Relaxed structures: WMo2Ge6

One point defect at a time was put into WMo2Ge6: Mo-on-Ge antisite (next to 5 Ge, 2 Mo and 3 W); W vacancy. The perfect cell has 36 atoms. Its lattice was held, and the atoms relaxed.

WMo2Ge6 (C222), relaxed in PBE (GPAW):
{"group": "C222", "cell": {"a": 4.85, "b": 8.381, "c": 6.812}, "sites": [["Ge", "4h", 0, 0.1673, 0.5], ["Ge", "8l", 0.2491, 0.0835, 0.1661], ["Mo", "4k", 0.25, 0.25, 0.8335], ["W", "2c", 0, 0.5, 0.5]]}

A neutral Mo-on-Ge antisite (next to 5 Ge, 2 Mo and 3 W) in WMo2Ge6 (C222), 36-atom cell, spin-polarized, relaxed in PBE (GPAW):
36
Lattice="-4.8501 0 -6.8119 4.8501 0 -6.8119 -4.8501 -8.3807 0" pbc="T T T"
Ge -3.643 -7.669 -12.489
Ge -1.18 -0.689 -12.467
Ge -4.878 -7.007 -10.223
Ge -2.425 -5.571 -10.218
Ge -2.425 -2.771 -10.218
Ge 0.048 -1.438 -10.205
W -2.425 -0.022 -10.218
Mo -3.644 -6.289 -8.003
Ge 1.256 -3.476 -7.967
Ge -3.67 -0.689 -7.968
Ge -6.074 -7.684 -7.937
Ge -1.207 -7.669 -7.947
Ge -6.094 -4.918 -7.935
Ge -1.189 -4.861 -7.946
Ge -3.625 -3.513 -7.945
Mo -1.241 -2.085 -7.928
Ge 1.199 -0.709 -7.934
Ge -3.626 -7.684 -5.687
Mo -1.228 -6.306 -5.703
Ge -3.607 -4.918 -5.689
Ge 1.189 -4.861 -5.678
Ge -6.075 -3.513 -5.679
Ge -1.256 -3.476 -5.657
Mo -3.63 -2.089 -5.743
Mo 1.241 -2.085 -5.696
Ge -1.199 -0.709 -5.69
Mo -6.056 -6.289 -5.621
Ge -4.822 -7.007 -3.401
Ge -2.425 -5.517 -3.406
W -4.785 -4.174 -3.432
W -0.065 -4.174 -3.38
Mo -2.425 -2.737 -3.406
Ge -0.048 -1.438 -3.419
W -2.425 -0.034 -3.406
Mo -3.622 -6.306 -1.109
Mo -1.22 -2.089 -1.069

A neutral W vacancy in WMo2Ge6 (C222), 36-atom cell, relaxed in PBE (GPAW):
{"group": "F222", "cell": {"a": 9.7, "b": 13.624, "c": 16.761}, "sites": [["Ge", "8h", 0.25, 0.25, 0.0854], ["Ge", "8h", 0.25, 0.25, 0.5843], ["Ge", "16k", 0.0015, 0.2489, 0.3315], ["Ge", "16k", 0.1234, 0.0808, 0.7107], ["Ge", "16k", 0.1252, 0.0836, 0.0416], ["Ge", "16k", 0.1279, 0.0829, 0.5422], ["Ge", "16k", 0.1321, 0.0898, 0.2087], ["Mo", "16k", 0.1257, 0.0812, 0.8751], ["Mo", "16k", 0.1295, 0.0833, 0.3751], ["W", "4d", 0.25, 0.25, 0.75], ["W", "8f", 0, 0.2485, 0.5]]}
